Relaxed structures: ZrOS

In ZrOS, a fraction x of the S atoms was replaced by Te. Every composition used one cell of 12 atoms with 4 of these sites, and the atoms and the lattice relaxed.

ZrOTe (P213), relaxed in PBE:
{"group": "P2_13", "cell": {"a": 6.091}, "sites": [["O", "4a", 0.1038, 0.3962, 0.6038], ["Te", "4a", 0.1046, 0.8954, 0.3954], ["Zr", "4a", 0.164, 0.664, 0.836]]}
